Relaxed structures: Rb2ScAgBr6

Biaxial strain was applied to Rb2ScAgBr6 in the (111) plane. Positive strain is tensile. The atoms and the rest of the lattice relaxed, so that the only stress is the imposed one.

Rb2ScAgBr6 (Fm-3m), unstable to distortion according to a learned potential, relaxed in PBE (ABINIT):
{"group": "Fm-3m", "cell": {"a": 11.056}, "sites": [["Ag", "4b", 0, 0, 0.5], ["Br", "24e", 0, 0, 0.241], ["Rb", "8c", 0.25, 0.25, 0.25], ["Sc", "4a", 0, 0, 0]]}

Rb2ScAgBr6 (Fm-3m), +1.5% biaxial strain in the (111) plane, relaxed in PBE (ABINIT):
{"group": "R-3m", "cell": {"a": 7.935, "c": 18.847}, "sites": [["Ag", "3b", 0, 0, 0.5], ["Br", "18h", 0.0148, 0.5074, 0.7479], ["Rb", "6c", 0, 0, 0.25], ["Sc", "3a", 0, 0, 0]]}

Rb2ScAgBr6 (Fm-3m), +3% biaxial strain in the (111) plane, relaxed in PBE (ABINIT):
{"group": "R-3m", "cell": {"a": 8.052, "c": 18.558}, "sites": [["Ag", "3b", 0, 0, 0.5], ["Br", "18h", 0.0175, 0.5088, 0.7488], ["Rb", "6c", 0, 0, 0.2503], ["Sc", "3a", 0, 0, 0]]}

Rb2ScAgBr6 (Fm-3m), +4.5% biaxial strain in the (111) plane, relaxed in PBE (ABINIT):
{"group": "R-3m", "cell": {"a": 8.17, "c": 18.29}, "sites": [["Ag", "3b", 0, 0, 0.5], ["Br", "18h", 0.0203, 0.5102, 0.7497], ["Rb", "6c", 0, 0, 0.2508], ["Sc", "3a", 0, 0, 0]]}

Rb2ScAgBr6 (Fm-3m), +4.5% biaxial strain in the (111) plane, other dimensions held, relaxed in PBE (ABINIT):
{"group": "R-3m", "cell": {"a": 8.17, "c": 19.15}, "sites": [["Ag", "3b", 0, 0, 0.5], ["Br", "18h", 0.0201, 0.5101, 0.7476], ["Rb", "6c", 0, 0, 0.2471], ["Sc", "3a", 0, 0, 0]]}
